Computed properties of Ga4AlBAs6 (P3m1)

This crystal was modelled from Ga4AlBP6 (P3m1; itself made from GaP by substitution) by replacing P by As.

Structure relaxed by r2SCAN in our DFT code. Also run on that structure: the hybrid HSE06 (VASP).

Computing times, on virtual CPUs of a shared AMD EPYC server
Method | k-points | One run
r2SCAN (our DFT code) | 8×8×2 | 66 s on 1 CPU
r2SCAN+SOC (our DFT code) | 8×8×2 | 2.6 min on 2 CPUs
MGGAC (VASP) | 8×8×2 | not given
r2SCAN0 (VASP) | 5×5×1 | not given
HSE06 (VASP) | 5×5×1 | not given
One run is the wall time to compute the 12-atom cell from scratch, at fixed geometry with those k-points, plus any analysis of its bands, orbitals and charges, which differs between methods.

For the thermal conductivity, force constants were fitted to randomly displaced supercells, with k-meshes of their own, for the phonons' Boltzmann equation with three-phonon, four-phonon and isotope scattering. The crystal is perfect, ordered and at its 0 K volume, and conduction and scattering by electrons are left out. With r2SCAN or PBEsol, half of about 90 measured crystals came within a fifth and nine in ten within a factor of 2, not counting the softest and most anharmonic, for which no value is given. A random alloy can conduct several times less than an ordered one, and tens of times less if its masses differ widely. A learned potential lacks long-range dipole forces, and is typically 10 to 25% from DFT.

Method | Band gap (eV) | Formation energy (eV/atom) | Volume per atom (Å³) | Mean lattice thermal conductivity at 300 K (W/(m K))
r2SCAN | 0.25 | −0.319 | 21.29 | 17.6
HSE06 | 0.71 | n/a | n/a | n/a

The r2SCAN gap is so narrow that the bands may be crossed or inverted. r2SCAN0 typically makes a semiconductor's gap 0.7 eV too wide. The hybrid r2SCAN0 in the program VASP disagrees on the band gap, giving 1.45 eV. PBEsol in our DFT code disagrees on the formation energy, giving −0.180 eV/atom. Local-orbital optB88-vdW in the program CP2K has no result, as it failed a test of convergence.

At 0 K, r2SCAN finds no imaginary vibration at the zone centre.

data_Ga4AlBAs6
_symmetry_space_group_name_H-M 'P3m1'
_symmetry_Int_Tables_number 156
_cell_length_a 3.916
_cell_length_b 3.916
_cell_length_c 19.241
_cell_angle_alpha 90
_cell_angle_beta 90
_cell_angle_gamma 120
loop_
_atom_site_label
_atom_site_fract_x
_atom_site_fract_y
_atom_site_fract_z
B1 0.6667 0.3333 0.3375
Al1 0.3333 0.6667 0.6611
As1 0 0 0.1321
As2 0.3333 0.6667 0.3041
As3 0.6667 0.3333 0.4448
As4 0 0 0.6164
As5 0.3333 0.6667 0.7885
As6 0.6667 0.3333 0.9605
Ga1 0 0 0.0051
Ga2 0.3333 0.6667 0.1767
Ga3 0 0 0.4895
Ga4 0.6667 0.3333 0.8336